Relaxed structures: HfSSe

In HfSSe, every Hf atom was replaced by Ti, V or Nb. Each began in the structure of HfSSe, and the atoms and the lattice relaxed within its symmetry.

HfSSe (P3m1), relaxed in HSE06+D3(BJ):
{"group": "P3m1", "cell": {"a": 3.558, "c": 24.598}, "sites": [["Hf", "1a", 0, 0, 0.1284], ["Hf", "1a", 0, 0, 0.6187], ["Hf", "1c", "2/3", "1/3", 0.3783], ["Hf", "1c", "2/3", "1/3", 0.8686], ["S", "1a", 0, 0, 0.3159], ["S", "1a", 0, 0, 0.4408], ["S", "1a", 0, 0, 0.8077], ["S", "1c", "2/3", "1/3", 0.5579], ["Se", "1a", 0, 0, 0.9382], ["Se", "1c", "2/3", "1/3", 0.0602], ["Se", "1c", "2/3", "1/3", 0.1967], ["Se", "1c", "2/3", "1/3", 0.6884]]}

TiSSe (P3m1), relaxed in r2SCAN+D3(BJ):
{"group": "P3m1", "cell": {"a": 3.407, "c": 24.662}, "sites": [["S", "1a", 0, 0, 0.319], ["S", "1a", 0, 0, 0.4386], ["S", "1a", 0, 0, 0.8103], ["S", "1c", "2/3", "1/3", 0.5604], ["Se", "1a", 0, 0, 0.9352], ["Se", "1c", "2/3", "1/3", 0.0636], ["Se", "1c", "2/3", "1/3", 0.1945], ["Se", "1c", "2/3", "1/3", 0.6852], ["Ti", "1a", 0, 0, 0.1291], ["Ti", "1a", 0, 0, 0.6175], ["Ti", "1c", "2/3", "1/3", 0.3789], ["Ti", "1c", "2/3", "1/3", 0.8676]]}

TiSSe (P3m1), relaxed in rVV10:
{"group": "P3m1", "cell": {"a": 3.455, "c": 24.612}, "sites": [["S", "1a", 0, 0, 0.3183], ["S", "1a", 0, 0, 0.4392], ["S", "1a", 0, 0, 0.8097], ["S", "1c", "2/3", "1/3", 0.5594], ["Se", "1a", 0, 0, 0.9364], ["Se", "1c", "2/3", "1/3", 0.0628], ["Se", "1c", "2/3", "1/3", 0.1959], ["Se", "1c", "2/3", "1/3", 0.686], ["Ti", "1a", 0, 0, 0.1295], ["Ti", "1a", 0, 0, 0.6167], ["Ti", "1c", "2/3", "1/3", 0.379], ["Ti", "1c", "2/3", "1/3", 0.8671]]}

TiSSe (P3m1), relaxed in HSE06+D3(BJ):
{"group": "P3m1", "cell": {"a": 3.356, "c": 24.001}, "sites": [["S", "1a", 0, 0, 0.3173], ["S", "1a", 0, 0, 0.4396], ["S", "1a", 0, 0, 0.8092], ["S", "1c", "2/3", "1/3", 0.5593], ["Se", "1a", 0, 0, 0.937], ["Se", "1c", "2/3", "1/3", 0.0616], ["Se", "1c", "2/3", "1/3", 0.1955], ["Se", "1c", "2/3", "1/3", 0.6871], ["Ti", "1a", 0, 0, 0.1286], ["Ti", "1a", 0, 0, 0.6181], ["Ti", "1c", "2/3", "1/3", 0.3785], ["Ti", "1c", "2/3", "1/3", 0.8681]]}

VSSe (P3m1), spin-polarized, relaxed in r2SCAN+D3(BJ):
{"group": "P3m1", "cell": {"a": 3.247, "c": 24.777}, "sites": [["S", "1a", 0, 0, 0.3207], ["S", "1a", 0, 0, 0.4385], ["S", "1a", 0, 0, 0.8103], ["S", "1c", "2/3", "1/3", 0.5603], ["Se", "1a", 0, 0, 0.9337], ["Se", "1c", "2/3", "1/3", 0.0648], ["Se", "1c", "2/3", "1/3", 0.1941], ["Se", "1c", "2/3", "1/3", 0.6835], ["V", "1a", 0, 0, 0.1295], ["V", "1a", 0, 0, 0.6173], ["V", "1c", "2/3", "1/3", 0.3797], ["V", "1c", "2/3", "1/3", 0.8676]]}

VSSe (P3m1), spin-polarized, relaxed in rVV10:
{"group": "P3m1", "cell": {"a": 3.293, "c": 24.854}, "sites": [["S", "1a", 0, 0, 0.3205], ["S", "1a", 0, 0, 0.439], ["S", "1a", 0, 0, 0.8091], ["S", "1c", "2/3", "1/3", 0.5597], ["Se", "1a", 0, 0, 0.9336], ["Se", "1c", "2/3", "1/3", 0.0648], ["Se", "1c", "2/3", "1/3", 0.1959], ["Se", "1c", "2/3", "1/3", 0.6841], ["V", "1a", 0, 0, 0.1305], ["V", "1a", 0, 0, 0.6167], ["V", "1c", "2/3", "1/3", 0.3797], ["V", "1c", "2/3", "1/3", 0.8662]]}

VSSe (P3m1), spin-polarized, relaxed in HSE06+D3(BJ):
{"group": "P3m1", "cell": {"a": 3.185, "c": 23.954}, "sites": [["S", "1a", 0, 0, 0.318], ["S", "1a", 0, 0, 0.4393], ["S", "1a", 0, 0, 0.8093], ["S", "1c", "2/3", "1/3", 0.5593], ["Se", "1a", 0, 0, 0.9364], ["Se", "1c", "2/3", "1/3", 0.062], ["Se", "1c", "2/3", "1/3", 0.1952], ["Se", "1c", "2/3", "1/3", 0.6864], ["V", "1a", 0, 0, 0.1286], ["V", "1a", 0, 0, 0.6184], ["V", "1c", "2/3", "1/3", 0.3787], ["V", "1c", "2/3", "1/3", 0.8685]]}

NbSSe (P3m1), relaxed in r2SCAN+D3(BJ):
{"group": "P3m1", "cell": {"a": 3.396, "c": 25.097}, "sites": [["Nb", "1a", 0, 0, 0.1293], ["Nb", "1a", 0, 0, 0.6174], ["Nb", "1c", "2/3", "1/3", 0.3795], ["Nb", "1c", "2/3", "1/3", 0.868], ["S", "1a", 0, 0, 0.3184], ["S", "1a", 0, 0, 0.4404], ["S", "1a", 0, 0, 0.8083], ["S", "1c", "2/3", "1/3", 0.558], ["Se", "1a", 0, 0, 0.9363], ["Se", "1c", "2/3", "1/3", 0.0621], ["Se", "1c", "2/3", "1/3", 0.1964], ["Se", "1c", "2/3", "1/3", 0.6858]]}

NbSSe (P3m1), relaxed in rVV10:
{"group": "P3m1", "cell": {"a": 3.439, "c": 25.29}, "sites": [["Nb", "1a", 0, 0, 0.1295], ["Nb", "1a", 0, 0, 0.6169], ["Nb", "1c", "2/3", "1/3", 0.3798], ["Nb", "1c", "2/3", "1/3", 0.8676], ["S", "1a", 0, 0, 0.3182], ["S", "1a", 0, 0, 0.4409], ["S", "1a", 0, 0, 0.8077], ["S", "1c", "2/3", "1/3", 0.5573], ["Se", "1a", 0, 0, 0.9368], ["Se", "1c", "2/3", "1/3", 0.0615], ["Se", "1c", "2/3", "1/3", 0.1974], ["Se", "1c", "2/3", "1/3", 0.6863]]}

NbSSe (P3m1), relaxed in HSE06+D3(BJ):
{"group": "P3m1", "cell": {"a": 3.332, "c": 24.21}, "sites": [["Nb", "1a", 0, 0, 0.1289], ["Nb", "1a", 0, 0, 0.6177], ["Nb", "1c", "2/3", "1/3", 0.3793], ["Nb", "1c", "2/3", "1/3", 0.8684], ["S", "1a", 0, 0, 0.3159], ["S", "1a", 0, 0, 0.4423], ["S", "1a", 0, 0, 0.8064], ["S", "1c", "2/3", "1/3", 0.556], ["Se", "1a", 0, 0, 0.939], ["Se", "1c", "2/3", "1/3", 0.0593], ["Se", "1c", "2/3", "1/3", 0.1984], ["Se", "1c", "2/3", "1/3", 0.6885]]}

VSSe (P3m1), held on the lattice of HfSSe, spin-polarized, relaxed in r2SCAN+D3(BJ):
{"group": "P3m1", "cell": {"a": 3.589, "c": 25.522}, "sites": [["S", "1a", 0, 0, 0.3212], ["S", "1a", 0, 0, 0.4294], ["S", "1a", 0, 0, 0.8168], ["S", "1c", "2/3", "1/3", 0.5654], ["Se", "1a", 0, 0, 0.9305], ["Se", "1c", "2/3", "1/3", 0.0724], ["Se", "1c", "2/3", "1/3", 0.1918], ["Se", "1c", "2/3", "1/3", 0.6791], ["V", "1a", 0, 0, 0.1321], ["V", "1a", 0, 0, 0.6174], ["V", "1c", "2/3", "1/3", 0.3753], ["V", "1c", "2/3", "1/3", 0.8687]]}

VSSe (P3m1), held on the lattice of HfSSe, spin-polarized, relaxed in rVV10:
{"group": "P3m1", "cell": {"a": 3.633, "c": 25.29}, "sites": [["S", "1a", 0, 0, 0.3228], ["S", "1a", 0, 0, 0.434], ["S", "1a", 0, 0, 0.8138], ["S", "1c", "2/3", "1/3", 0.5641], ["Se", "1a", 0, 0, 0.9305], ["Se", "1c", "2/3", "1/3", 0.0694], ["Se", "1c", "2/3", "1/3", 0.1922], ["Se", "1c", "2/3", "1/3", 0.6806], ["V", "1a", 0, 0, 0.1309], ["V", "1a", 0, 0, 0.6167], ["V", "1c", "2/3", "1/3", 0.3783], ["V", "1c", "2/3", "1/3", 0.8665]]}

VSSe (P3m1), held on the lattice of HfSSe, spin-polarized, relaxed in HSE06+D3(BJ):
{"group": "P3m1", "cell": {"a": 3.558, "c": 24.596}, "sites": [["S", "1a", 0, 0, 0.3209], ["S", "1a", 0, 0, 0.4327], ["S", "1a", 0, 0, 0.811], ["S", "1c", "2/3", "1/3", 0.5662], ["Se", "1a", 0, 0, 0.9284], ["Se", "1c", "2/3", "1/3", 0.07], ["Se", "1c", "2/3", "1/3", 0.193], ["Se", "1c", "2/3", "1/3", 0.6834], ["V", "1a", 0, 0, 0.1316], ["V", "1a", 0, 0, 0.6206], ["V", "1c", "2/3", "1/3", 0.3768], ["V", "1c", "2/3", "1/3", 0.8653]]}
